Relaxed structures: TiMoN

In TiMoN, every Mo atom was replaced by Si or W. Each began in the structure of TiMoN, and the atoms and the lattice relaxed within its symmetry.

TiSiN (I41md), unstable to distortion according to a learned potential, relaxed in PBEsol:
{"group": "I4_1md", "cell": {"a": 4.164, "c": 7.631}, "sites": [["N", "4a", 0, 0, 0.4907], ["Si", "4a", 0, 0, 0.2449], ["Ti", "4a", 0, 0, 0.7644]]}
